Computed properties of K2Na3Ag3Se4 (Cm)

This crystal was built from KAg3Se2 (C2/m) by replacing 50% of the Ag by Na in an ordered pattern.

Structure relaxed by PBE in the program VASP. Also run on that structure: mBJ (VASP). Relaxed separately: the machine-learned potential SevenNet-0.

Computing times, on virtual CPUs of a shared server
Method | k-points | One run
PBE (VASP) | 5×5×3 | 6.9 min on 1 CPU
mBJ (VASP) | 5×5×3 | 3.4 min on 4 CPUs
SevenNet-0 | n/a | under 1 s on 1 CPU
One run is the wall time to compute the 12-atom cell from scratch, at fixed geometry with those k-points, plus any analysis of its bands, orbitals and charges, which differs between methods.

An atom moved by 1.0 Å as the cell relaxed, so its bonds may not be those that it was built with. The cell's proportions changed by 23% as it relaxed.

data_K2Na3Ag3Se4
_symmetry_space_group_name_H-M 'Cm'
_symmetry_Int_Tables_number 8
_cell_length_a 17.632
_cell_length_b 4.639
_cell_length_c 9.798
_cell_angle_alpha 90
_cell_angle_beta 119.83
_cell_angle_gamma 90
loop_
_atom_site_label
_atom_site_fract_x
_atom_site_fract_y
_atom_site_fract_z
K1 0.1153 0 0.1852
K2 0.8489 0 0.6991
Se1 0.4986 0 0.2627
Se2 0.5063 0 0.7775
Se3 0.2201 0 0.7534
Se4 0.7771 0 0.3006
Ag1 0.0696 0 0.7694
Ag2 0.9123 0 0.2492
Na1 0.7088 0 0.9685
Ag3 0.3545 0 0.0168
Na2 0.6064 0 0.5915
Na3 0.3821 0 0.426

Property | Method and value
Band gap (eV) | PBE gives 0.95, mBJ gives 2.27
Formation energy (eV/atom) | PBE gives −0.750, SevenNet-0 gives −0.769
Volume per atom (Å³) | PBE gives 28.97, SevenNet-0 gives 29.33
Bulk modulus (GPa) | SevenNet-0 gives 19
Harmonic-mean electron mass (m_e) | PBE gives 0.252

In PBE the gap is nearly direct; the valence edge is mainly Se p and Ag d.

At 0 K, SevenNet-0 finds no imaginary vibration in a supercell of 24 atoms.